Relaxed structures: K3ZnF6

Biaxial strain was applied to K3ZnF6 in the (001) plane. Positive strain is tensile. Indices refer to the conventional cell of the ordered crystal (P-1). The atoms and the rest of the lattice relaxed, so that the only stress is the imposed one.

K3ZnF6 (P-1), relaxed in SOGGA (VASP):
{"group": "P-1", "cell": {"a": 5.987, "b": 6.045, "c": 6.227, "alpha": 61.92, "beta": 61.45, "gamma": 60.42}, "sites": [["F", "2i", 0.2293, 0.3294, 0.6676], ["F", "2i", 0.2345, 0.7909, 0.645], ["F", "2i", 0.3829, 0.6916, 0.1944], ["K", "1a", 0, 0, 0], ["K", "2i", 0.2451, 0.2509, 0.2711], ["Zn", "1h", 0.5, 0.5, 0.5]]}

K3ZnF6 (P-1), relaxed in r2SCAN+D3(BJ) (our DFT code):
{"group": "P-1", "cell": {"a": 5.94, "b": 5.941, "c": 6.239, "alpha": 90.45, "beta": 118.01, "gamma": 119.8}, "sites": [["F", "2i", 0.0175, 0.2299, 0.3497], ["F", "2i", 0.0794, 0.38, 0.8028], ["F", "2i", 0.4405, 0.7624, 0.6611], ["K", "1a", 0, 0, 0], ["K", "2i", 0.4951, 0.2512, 0.7324], ["Zn", "1g", 0, 0.5, 0.5]]}

K3ZnF6 (P-1), relaxed in HSE03 (our DFT code):
{"group": "P-1", "cell": {"a": 5.867, "b": 6.079, "c": 6.293, "alpha": 93.4, "beta": 116.82, "gamma": 117.18}, "sites": [["F", "2i", 0.068, 0.7795, 0.3351], ["F", "2i", 0.1504, 0.3704, 0.3577], ["F", "2i", 0.4176, 0.7428, 0.8037], ["K", "1a", 0, 0, 0], ["K", "2i", 0.4721, 0.2269, 0.7282], ["Zn", "1g", 0, 0.5, 0.5]]}

K3ZnF6 (P-1), -3% biaxial strain in the (001) plane, relaxed in r2SCAN (our DFT code):
{"group": "P-1", "cell": {"a": 5.808, "b": 5.815, "c": 6.326, "alpha": 90.1, "beta": 116.26, "gamma": 119.92}, "sites": [["F", "2i", 0.1185, 0.7925, 0.35], ["F", "2i", 0.1213, 0.3284, 0.3507], ["F", "2i", 0.4166, 0.7094, 0.8002], ["K", "1a", 0, 0, 0], ["K", "2i", 0.4678, 0.2337, 0.7301], ["Zn", "1g", 0, 0.5, 0.5]]}

K3ZnF6 (P-1), -3% biaxial strain in the (001) plane, relaxed in PBEsol (our DFT code):
{"group": "P-1", "cell": {"a": 5.811, "b": 5.86, "c": 6.296, "alpha": 90.39, "beta": 116.42, "gamma": 119.71}, "sites": [["F", "2i", 0.1142, 0.7915, 0.3479], ["F", "2i", 0.1261, 0.3331, 0.35], ["F", "2i", 0.4174, 0.713, 0.8026], ["K", "1a", 0, 0, 0], ["K", "2i", 0.4697, 0.2341, 0.7272], ["Zn", "1g", 0, 0.5, 0.5]]}

K3ZnF6 (P-1), -3% biaxial strain in the (001) plane, relaxed in r2SCAN+D3(BJ) (our DFT code):
{"group": "P-1", "cell": {"a": 5.765, "b": 5.77, "c": 6.312, "alpha": 116.24, "beta": 90.06, "gamma": 119.88}, "sites": [["F", "2i", 0.2055, 0.8799, 0.6494], ["F", "2i", 0.2908, 0.5823, 0.1987], ["F", "2i", 0.3271, 0.1217, 0.3507], ["K", "1a", 0, 0, 0], ["K", "2i", 0.2339, 0.4678, 0.7321], ["Zn", "1f", 0.5, 0, 0.5]]}

K3ZnF6 (P-1), -3% biaxial strain in the (001) plane, relaxed in HSE03 (our DFT code):
{"group": "P-1", "cell": {"a": 5.691, "b": 5.896, "c": 6.343, "alpha": 93.01, "beta": 115.05, "gamma": 117.15}, "sites": [["F", "2i", 0.0885, 0.7906, 0.344], ["F", "2i", 0.1526, 0.3613, 0.3599], ["F", "2i", 0.4143, 0.7302, 0.8031], ["K", "1a", 0, 0, 0], ["K", "2i", 0.4657, 0.2254, 0.7285], ["Zn", "1g", 0, 0.5, 0.5]]}

K3ZnF6 (P-1), -3% biaxial strain in the (001) plane, relaxed in HSE06 (our DFT code):
{"group": "P-1", "cell": {"a": 5.688, "b": 5.894, "c": 6.344, "alpha": 93.0, "beta": 115.02, "gamma": 117.16}, "sites": [["F", "2i", 0.0894, 0.7908, 0.3445], ["F", "2i", 0.1521, 0.3607, 0.3602], ["F", "2i", 0.4142, 0.7295, 0.8031], ["K", "1a", 0, 0, 0], ["K", "2i", 0.4657, 0.2255, 0.7287], ["Zn", "1g", 0, 0.5, 0.5]]}

K3ZnF6 (P-1), -1.5% biaxial strain in the (001) plane, relaxed in r2SCAN (our DFT code):
{"group": "P-1", "cell": {"a": 5.898, "b": 5.905, "c": 6.293, "alpha": 90.08, "beta": 117.28, "gamma": 119.92}, "sites": [["F", "2i", 0.1141, 0.7872, 0.3474], ["F", "2i", 0.116, 0.3286, 0.3476], ["F", "2i", 0.419, 0.7101, 0.801], ["K", "1a", 0, 0, 0], ["K", "2i", 0.4742, 0.237, 0.7301], ["Zn", "1g", 0, 0.5, 0.5]]}

K3ZnF6 (P-1), -1.5% biaxial strain in the (001) plane, relaxed in r2SCAN+D3(BJ) (our DFT code):
{"group": "P-1", "cell": {"a": 5.854, "b": 5.859, "c": 6.278, "alpha": 117.28, "beta": 90.03, "gamma": 119.88}, "sites": [["F", "2i", 0.2109, 0.8847, 0.6522], ["F", "2i", 0.2901, 0.5797, 0.1982], ["F", "2i", 0.3273, 0.116, 0.3473], ["K", "1a", 0, 0, 0], ["K", "2i", 0.2373, 0.4742, 0.7319], ["Zn", "1f", 0.5, 0, 0.5]]}

K3ZnF6 (P-1), +1.5% biaxial strain in the (001) plane, relaxed in r2SCAN (our DFT code):
{"group": "P-1", "cell": {"a": 6.078, "b": 6.085, "c": 6.122, "alpha": 61.71, "beta": 61.47, "gamma": 60.07}, "sites": [["F", "2i", 0.2327, 0.7898, 0.6402], ["F", "2i", 0.2408, 0.3199, 0.6801], ["F", "2i", 0.3784, 0.6764, 0.1971], ["K", "1a", 0, 0, 0], ["K", "2i", 0.2423, 0.2569, 0.2661], ["Zn", "1h", 0.5, 0.5, 0.5]]}

K3ZnF6 (P-1), +1.5% biaxial strain in the (001) plane, relaxed in PBEsol (our DFT code):
{"group": "P-1", "cell": {"a": 6.081, "b": 6.107, "c": 6.132, "alpha": 61.5, "beta": 60.28, "gamma": 61.2}, "sites": [["F", "2i", 0.2335, 0.6833, 0.3261], ["F", "2i", 0.2354, 0.6366, 0.7928], ["F", "2i", 0.3808, 0.194, 0.6744], ["K", "1a", 0, 0, 0], ["K", "2i", 0.2383, 0.2683, 0.2617], ["Zn", "1h", 0.5, 0.5, 0.5]]}

K3ZnF6 (P-1), +1.5% biaxial strain in the (001) plane, relaxed in r2SCAN+D3(BJ) (our DFT code):
{"group": "P-1", "cell": {"a": 6.033, "b": 6.038, "c": 6.085, "alpha": 90.23, "beta": 118.15, "gamma": 119.87}, "sites": [["F", "2i", 0.0202, 0.2295, 0.3593], ["F", "2i", 0.0528, 0.3774, 0.8034], ["F", "2i", 0.4411, 0.7566, 0.6812], ["K", "1a", 0, 0, 0], ["K", "2i", 0.4993, 0.2437, 0.7355], ["Zn", "1g", 0, 0.5, 0.5]]}

K3ZnF6 (P-1), +1.5% biaxial strain in the (001) plane, relaxed in HSE03 (our DFT code):
{"group": "P-1", "cell": {"a": 5.954, "b": 6.17, "c": 6.271, "alpha": 93.6, "beta": 117.64, "gamma": 117.15}, "sites": [["F", "2i", 0.0664, 0.7749, 0.3315], ["F", "2i", 0.1464, 0.3697, 0.3576], ["F", "2i", 0.4193, 0.7443, 0.8056], ["K", "1a", 0, 0, 0], ["K", "2i", 0.4784, 0.2292, 0.7286], ["Zn", "1g", 0, 0.5, 0.5]]}

K3ZnF6 (P-1), +1.5% biaxial strain in the (001) plane, relaxed in HSE06 (our DFT code):
{"group": "P-1", "cell": {"a": 5.951, "b": 6.167, "c": 6.276, "alpha": 93.59, "beta": 117.72, "gamma": 117.15}, "sites": [["F", "2i", 0.0543, 0.7752, 0.3317], ["F", "2i", 0.148, 0.3765, 0.3538], ["F", "2i", 0.42, 0.7483, 0.8034], ["K", "1a", 0, 0, 0], ["K", "2i", 0.4727, 0.2284, 0.729], ["Zn", "1g", 0, 0.5, 0.5]]}

K3ZnF6 (P-1), +3% biaxial strain in the (001) plane, relaxed in r2SCAN (our DFT code):
{"group": "P-1", "cell": {"a": 6.014, "b": 6.115, "c": 6.175, "alpha": 91.53, "beta": 118.99, "gamma": 118.87}, "sites": [["F", "2i", 0.0138, 0.7642, 0.3256], ["F", "2i", 0.1198, 0.7408, 0.8035], ["F", "2i", 0.4318, 0.6534, 0.6494], ["K", "1a", 0, 0, 0], ["K", "2i", 0.4782, 0.2366, 0.7317], ["Zn", "1g", 0, 0.5, 0.5]]}

K3ZnF6 (P-1), +3% biaxial strain in the (001) plane, relaxed in PBEsol (our DFT code):
{"group": "P-1", "cell": {"a": 6.048, "b": 6.062, "c": 6.177, "alpha": 61.13, "beta": 61.19, "gamma": 61.27}, "sites": [["F", "2i", 0.2145, 0.6598, 0.3521], ["F", "2i", 0.3093, 0.2676, 0.807], ["F", "2i", 0.3241, 0.7709, 0.6686], ["K", "1a", 0, 0, 0], ["K", "2i", 0.2536, 0.2356, 0.2726], ["Zn", "1h", 0.5, 0.5, 0.5]]}

K3ZnF6 (P-1), +3% biaxial strain in the (001) plane, relaxed in SOGGA (VASP):
{"group": "P-1", "cell": {"a": 6.035, "b": 6.076, "c": 6.19, "alpha": 61.09, "beta": 61.2, "gamma": 61.19}, "sites": [["F", "2i", 0.2148, 0.6583, 0.3507], ["F", "2i", 0.3089, 0.267, 0.8072], ["F", "2i", 0.3208, 0.772, 0.668], ["K", "1a", 0, 0, 0], ["K", "2i", 0.2523, 0.2358, 0.272], ["Zn", "1h", 0.5, 0.5, 0.5]]}

K3ZnF6 (P-1), +3% biaxial strain in the (001) plane, relaxed in r2SCAN+D3(BJ) (our DFT code):
{"group": "P-1", "cell": {"a": 5.897, "b": 6.124, "c": 6.127, "alpha": 60.15, "beta": 89.96, "gamma": 61.52}, "sites": [["F", "2i", 0.2024, 0.0166, 0.6331], ["F", "2i", 0.2784, 0.4423, 0.2454], ["F", "2i", 0.3738, 0.9655, 0.2363], ["K", "1a", 0, 0, 0], ["K", "2i", 0.2503, 0.5009, 0.7638], ["Zn", "1f", 0.5, 0, 0.5]]}

K3ZnF6 (P-1), +3% biaxial strain in the (001) plane, relaxed in HSE03 (our DFT code):
{"group": "P-1", "cell": {"a": 6.043, "b": 6.107, "c": 6.26, "alpha": 92.8, "beta": 117.14, "gamma": 118.27}, "sites": [["F", "2i", 0.0335, 0.7764, 0.3323], ["F", "2i", 0.1415, 0.3845, 0.3417], ["F", "2i", 0.423, 0.758, 0.7952], ["K", "1a", 0, 0, 0], ["K", "2i", 0.4617, 0.2256, 0.7317], ["Zn", "1g", 0, 0.5, 0.5]]}

K3ZnF6 (P-1), +3% biaxial strain in the (001) plane, relaxed in HSE06 (our DFT code):
{"group": "P-1", "cell": {"a": 6.04, "b": 6.107, "c": 6.257, "alpha": 92.83, "beta": 117.15, "gamma": 118.25}, "sites": [["F", "2i", 0.0337, 0.7762, 0.3322], ["F", "2i", 0.1415, 0.3844, 0.3421], ["F", "2i", 0.4228, 0.7579, 0.7952], ["K", "1a", 0, 0, 0], ["K", "2i", 0.4619, 0.2256, 0.7318], ["Zn", "1g", 0, 0.5, 0.5]]}

K3ZnF6 (P-1), +3% biaxial strain in the (001) plane, other dimensions held, relaxed in r2SCAN (our DFT code):
{"group": "P-1", "cell": {"a": 6.168, "b": 6.175, "c": 6.312, "alpha": 61.31, "beta": 60.84, "gamma": 60.08}, "sites": [["F", "2i", 0.2366, 0.7836, 0.6449], ["F", "2i", 0.2384, 0.3268, 0.6675], ["F", "2i", 0.3825, 0.6879, 0.2001], ["K", "1a", 0, 0, 0], ["K", "2i", 0.2414, 0.253, 0.2726], ["Zn", "1h", 0.5, 0.5, 0.5]]}

K3ZnF6 (P-1), +3% biaxial strain in the (001) plane, other dimensions held, relaxed in PBEsol (our DFT code):
{"group": "P-1", "cell": {"a": 6.171, "b": 6.223, "c": 6.288, "alpha": 61.12, "beta": 60.62, "gamma": 60.29}, "sites": [["F", "2i", 0.2312, 0.3327, 0.6699], ["F", "2i", 0.2382, 0.7868, 0.6408], ["F", "2i", 0.3871, 0.6843, 0.1961], ["K", "1a", 0, 0, 0], ["K", "2i", 0.2359, 0.2589, 0.2746], ["Zn", "1h", 0.5, 0.5, 0.5]]}

K3ZnF6 (P-1), +3% biaxial strain in the (001) plane, other dimensions held, relaxed in r2SCAN+D3(BJ) (our DFT code):
{"group": "P-1", "cell": {"a": 6.122, "b": 6.127, "c": 6.288, "alpha": 90.46, "beta": 118.58, "gamma": 119.87}, "sites": [["F", "2i", 0.0182, 0.2346, 0.3529], ["F", "2i", 0.0724, 0.3813, 0.8003], ["F", "2i", 0.436, 0.7605, 0.6663], ["K", "1a", 0, 0, 0], ["K", "2i", 0.4935, 0.243, 0.7286], ["Zn", "1g", 0, 0.5, 0.5]]}

K3ZnF6 (P-1), +3% biaxial strain in the (001) plane, other dimensions held, relaxed in HSE03 (our DFT code):
{"group": "P-1", "cell": {"a": 6.042, "b": 6.261, "c": 6.35, "alpha": 93.45, "beta": 117.47, "gamma": 117.15}, "sites": [["F", "2i", 0.0833, 0.7798, 0.3404], ["F", "2i", 0.1372, 0.3642, 0.356], ["F", "2i", 0.4142, 0.7273, 0.8049], ["K", "1a", 0, 0, 0], ["K", "2i", 0.4789, 0.2325, 0.7248], ["Zn", "1g", 0, 0.5, 0.5]]}

K3ZnF6 (P-1), +3% biaxial strain in the (001) plane, other dimensions held, relaxed in HSE06 (our DFT code):
{"group": "P-1", "cell": {"a": 6.039, "b": 6.259, "c": 6.349, "alpha": 93.48, "beta": 117.43, "gamma": 117.15}, "sites": [["F", "2i", 0.0825, 0.7792, 0.3396], ["F", "2i", 0.1379, 0.3645, 0.3569], ["F", "2i", 0.4139, 0.7286, 0.8045], ["K", "1a", 0, 0, 0], ["K", "2i", 0.4789, 0.2316, 0.7249], ["Zn", "1g", 0, 0.5, 0.5]]}
